Relaxed structures: MnSbSe2I

The amount of Sn in MnSbSe2I was varied, by putting it in place of one Sb atom in cells of 30 and 20 atoms. In each cell the atoms and the lattice relaxed.

Sn substituting for Sb in MnSbSe2I (C2/m), 16.7% Sn, spin-polarized, relaxed in r2SCAN (VASP):
30
Lattice="-6.7651 -6.0518 0.0203 -6.7651 6.0518 0.0203 0.3255 0 -10.2105" pbc="T T T"
Mn -6.444 -2.021 -10.137
Mn -6.444 2.021 -10.137
I -8.324 -4.023 -9.515
I -8.324 4.023 -9.515
I -8.285 0 -9.446
Se -5.616 -2.071 -7.518
Se -12.389 0 -7.525
Se -5.616 2.071 -7.518
Sb -10.655 -2.037 -6.97
Sn -3.656 0 -7.05
Sb -10.655 2.037 -6.97
Se -8.385 -3.995 -5.631
Se -8.345 0 -5.611
Se -8.385 3.995 -5.631
Mn -6.544 -1.972 -5.062
Mn 0.138 0 -5.098
Mn -6.544 1.972 -5.062
Se -4.76 -4.036 -4.536
Se -4.711 0 -4.519
Se -4.76 4.036 -4.536
Sb -2.667 -2.003 -3.281
Sb -2.667 2.003 -3.281
Sb -9.297 0 -3.198
Se -0.909 0 -2.655
Se -7.599 -2.03 -2.617
Se -7.599 2.03 -2.617
I -4.96 -4.048 -0.704
I -4.96 4.048 -0.704
I -4.946 0 -0.637
Mn -0.067 0 -0.014

Sn substituting for Sb in MnSbSe2I (C2/m), 16.7% Sn, spin-polarized, relaxed in PBEsol (VASP):
30
Lattice="-6.5473 -5.9899 0.0133 -6.5473 5.9899 0.0133 0.3056 0 -9.8216" pbc="T T T"
Mn -6.249 -2.005 -9.782
Mn 0.284 0 -9.819
Mn -6.249 2.005 -9.782
I -8.087 -3.993 -9.157
I -8.087 3.993 -9.157
I -8.055 0 -9.071
Se -5.457 -2.052 -7.274
Se -11.98 0 -7.27
Se -5.457 2.052 -7.274
Sn -3.511 0 -6.887
Sb -10.178 -2.022 -6.763
Sb -10.178 2.022 -6.763
Se -8.118 -3.945 -5.441
Se -8.127 0 -5.447
Se -8.118 3.945 -5.441
Mn -6.358 -1.956 -4.878
Mn 0.122 0 -4.917
Mn -6.358 1.956 -4.878
Se -4.608 -4.001 -4.328
Se -4.612 0 -4.344
Se -4.608 4.001 -4.328
Sb -2.672 -1.983 -3.07
Sb -2.672 1.983 -3.07
Sb -9.151 0 -3.027
Se -7.362 -2.008 -2.489
Se -0.837 0 -2.53
Se -7.362 2.008 -2.489
I -4.74 -4.003 -0.689
I -4.74 4.003 -0.689
I -4.755 0 -0.63

Sn substituting for Sb in MnSbSe2I (C2/m), 25% Sn, spin-polarized, relaxed in r2SCAN (VASP):
20
Lattice="-6.7397 2.0097 0.0106 0.0091 8.0686 0.0049 0.304 -4.0399 -10.1864" pbc="T T T"
Mn 0.296 0.013 -10.173
Mn 0.283 4.029 -10.124
I -1.582 2.009 -9.524
I -1.533 -2.008 -9.445
Se -5.594 2.029 -7.535
Se -5.599 6.031 -7.491
Sn -3.663 0.003 -6.969
Sb -3.91 4.027 -7.02
Se -1.597 2.008 -5.642
Se -1.59 6.027 -5.634
Mn -6.537 1.972 -5.077
Mn -6.556 6.062 -5.057
Se -4.747 0.013 -4.48
Se -4.747 4.032 -4.539
Sb -2.664 1.967 -3.275
Sb -2.609 6.046 -3.235
Se -0.882 -0.007 -2.64
Se -0.865 4.024 -2.649
I -4.951 4.017 -0.741
I -4.911 8.085 -0.643

Sn substituting for Sb in MnSbSe2I (C2/m), 25% Sn, spin-polarized, relaxed in PBEsol (VASP):
20
Lattice="-6.559 2.0125 0.0314 -0.0131 8.006 0.0062 0.3381 -4.0114 -9.7447" pbc="T T T"
Mn 0.314 0.001 -9.726
Mn 0.302 3.981 -9.702
I -1.482 -2.009 -9.051
I -1.544 1.993 -9.132
Se -5.471 2.026 -7.202
Se -5.468 5.977 -7.178
Sn -3.492 0.002 -6.793
Sb -3.678 3.992 -6.756
Se -1.529 2.035 -5.407
Se -1.555 5.989 -5.411
Mn -6.363 1.97 -4.826
Mn -6.376 6.047 -4.812
Se -4.609 -0.002 -4.265
Se -4.604 3.99 -4.278
Sb -2.654 2.001 -3.04
Sb -2.643 6.032 -3.016
Se -0.807 0.004 -2.496
Se -0.813 4.008 -2.487
I -4.779 4.001 -0.664
I -4.757 8.024 -0.569
